Computed properties of Sc2AlGa3 (R-3m)

Sc2AlGa3 was derived from DyAl2 (Fd-3m) by replacing Dy by Sc, then replacing 75% of the Al by Ga in an ordered pattern.

PBEsol: plane-wave DFT, gave the structure
PET-OMAD-S: machine-learned potential, relaxed for itself

Computing times, on virtual CPUs of a shared Intel Xeon (Granite Rapids) server
Method | k-points | One run
PBEsol | 8×8×8 | 47 s on 1 CPU
r2SCAN | 8×8×8 | 23 s on 1 CPU
PET-OMAD-S | n/a | under 1 s on 1 CPU
One run is the wall time to compute the 6-atom cell from scratch, at fixed geometry with those k-points, plus any analysis of its bands, orbitals and charges, which differs between methods.

The density of states is a broadened average over interpolated bands, and can be 20% or more from the value at the Fermi level itself.

Property | Method and value
Formation energy (eV/atom) | PBEsol gives −0.567, PET-OMAD-S gives −0.553
Volume per atom (Å³) | PBEsol gives 17.04, PET-OMAD-S gives 17.06
Bulk modulus (GPa) | PET-OMAD-S gives 84
Density of states within 0.4 eV of E_F (states/eV per atom) | PBEsol gives 0.48

It has no band gap in PBEsol, and the states at the Fermi level are mainly Sc d.

At 0 K, PBEsol finds no imaginary vibration at the zone centre. Its PBEsol energy of mixing from ScAl2 and ScGa2 in the Fd-3m structure is −18 meV/atom.

The crystal is trigonal (R-3m). Its primitive cell in fractional coordinates:
a, b, c = 5.217, 5.217, 5.217 Å; α, β, γ = 60.79°, 60.79°, 60.79°
Ga 0.625 0.625 0.125
Ga 0.625 0.125 0.625
Ga 0.125 0.625 0.625
Al 0.625 0.625 0.625
Sc 0.2514 0.2514 0.2514
Sc 0.9986 0.9986 0.9986